Computed properties of NiCuAl3 (P3m1)

The starting structure is that of Cu2Al3 (P-3m1), with half of the Cu replaced by Ni in one ordered arrangement.

How was it computed?
We optimised the atoms and lattice with plane-wave PBEsol in VASP, keeping the symmetry. For comparison we relaxed it with the machine-learned potential MACE-MPA-0.

Computing times, on virtual CPUs of a shared server
Method | k-points | One run
PBEsol (VASP) | 11×11×8 | 86 s on 1 CPU
MACE-MPA-0 | n/a | under 1 s on 1 CPU
One run is the wall time to compute the 5-atom cell from scratch, at fixed geometry with those k-points, plus any analysis of its bands, orbitals and charges, which differs between methods.

The density of states is a broadened average over interpolated bands, and can be 20% or more from the value at the Fermi level itself. The properties listed below are for a state with no moment on Ni.

What does the calculation predict?
Property | PBEsol | MACE-MPA-0
Formation energy (eV/atom) | −0.436 | −0.422
Volume per atom (Å³) | 13.96 | 14.21
Bulk modulus (GPa) | 129 | 130
Density of states at E_F (states/eV per atom) | 0.20 | n/a
Shear modulus (GPa) | 87 | 77
Highest phonon at Γ (cm⁻¹) | 386 | 363

It has no band gap in PBEsol. The force field EAM disagrees on the shear modulus, giving 11 GPa.

What is known of its stability?
At 0 K, PBEsol finds no imaginary vibration at the zone centre.

Where are the atoms?
data_NiCuAl3
_symmetry_space_group_name_H-M 'P3m1'
_symmetry_Int_Tables_number 156
_cell_length_a 4.062
_cell_length_b 4.062
_cell_length_c 4.885
_cell_angle_alpha 90
_cell_angle_beta 90
_cell_angle_gamma 120
loop_
_atom_site_label
_atom_site_fract_x
_atom_site_fract_y
_atom_site_fract_z
Al1 0 0 0.0291
Al2 0.3333 0.6667 0.3469
Al3 0.6667 0.3333 0.6375
Ni1 0.6667 0.3333 0.139
Cu1 0.3333 0.6667 0.8475